Relaxed structures: InCl

The amount of Cd in InCl was varied, by putting it in place of one In atom in cells of 24, 16 and 8 atoms. In each cell the atoms and the lattice relaxed.

InCl (Cmcm), relaxed in rVV10 (our DFT code):
{"group": "Cmcm", "cell": {"a": 4.299, "b": 12.249, "c": 4.502}, "sites": [["Cl", "4c", 0, 0.1529, 0.75], ["In", "4c", 0, 0.3895, 0.75]]}

InCl (Cmcm), relaxed in vdW-DF (SIESTA):
{"group": "Cmcm", "cell": {"a": 4.51, "b": 13.085, "c": 4.72}, "sites": [["Cl", "4c", 0, 0.151, 0.75], ["In", "4c", 0, 0.3791, 0.75]]}

Cd substituting for In in InCl (Cmcm), 12.5% Cd, spin-polarized, relaxed in rVV10 (our DFT code):
16
Lattice="2.1517 6.0819 4.3322 -2.1518 -6.0842 4.3355 8.7115 -0.0378 -0.0001" pbc="T T T"
Cd 2.163 -1.401 1.097
In 6.641 -1.375 1.095
Cl 4.331 -1.836 3.145
In 2.137 1.21 3.11
Cl 2.184 4.18 3.197
Cl 0.028 -1.9 3.33
In 6.465 1.35 3.32
Cl 6.476 4.25 3.384
Cl 2.262 -4.166 5.428
Cl 6.44 -4.209 5.436
In 6.556 -1.358 5.431
In 2.211 -1.297 5.431
Cl 8.77 1.792 5.425
Cl 4.236 1.932 5.434
In 6.473 1.348 7.539
In 2.135 1.215 7.746

Cd substituting for In in InCl (Cmcm), 25% Cd, relaxed in rVV10 (our DFT code):
8
Lattice="4.4182 -0.0212 4.1392 -4.4182 0.0212 4.1392 2.239 -6.0797 0" pbc="T T T"
Cl 2.039 -4.156 1.035
In 4.393 -4.836 2.922
Cl 0.01 -1.814 3.208
In -0.025 -4.815 3.287
Cl 2.392 -4.188 5.174
Cd -2.191 -1.384 5.174
In 2.328 -1.311 5.174
Cl 0.01 -1.814 7.14

Cd substituting for In in InCl (Cmcm), 25% Cd, relaxed in r2SCAN+rVV10 (our DFT code):
8
Lattice="4.4673 -0.0107 3.9547 -4.4673 0.0107 3.9547 2.2502 -5.9066 0" pbc="T T T"
Cl 2.118 -3.996 0.989
In 4.433 -4.717 2.812
Cl 0.005 -1.802 3.04
In -0.034 -4.706 3.12
Cl 2.366 -4.043 4.943
Cd -2.219 -1.295 4.943
In 2.327 -1.266 4.943
Cl 0.005 -1.802 6.846

Cd substituting for In in InCl (Cmcm), 25% Cd, relaxed in vdW-DF (SIESTA):
8
Lattice="4.4857 -0.0767 4.4753 -4.4857 0.0767 4.4753 2.3477 -6.4515 0" pbc="T T T"
Cl 2.095 -4.437 1.119
In 4.461 -5.077 3.18
In -0.025 -5.001 3.533
Cl 0.023 -1.873 3.508
Cl 2.442 -4.478 5.594
Cd -2.09 -1.562 5.594
In 2.461 -1.505 5.594
Cl 0.023 -1.873 7.681
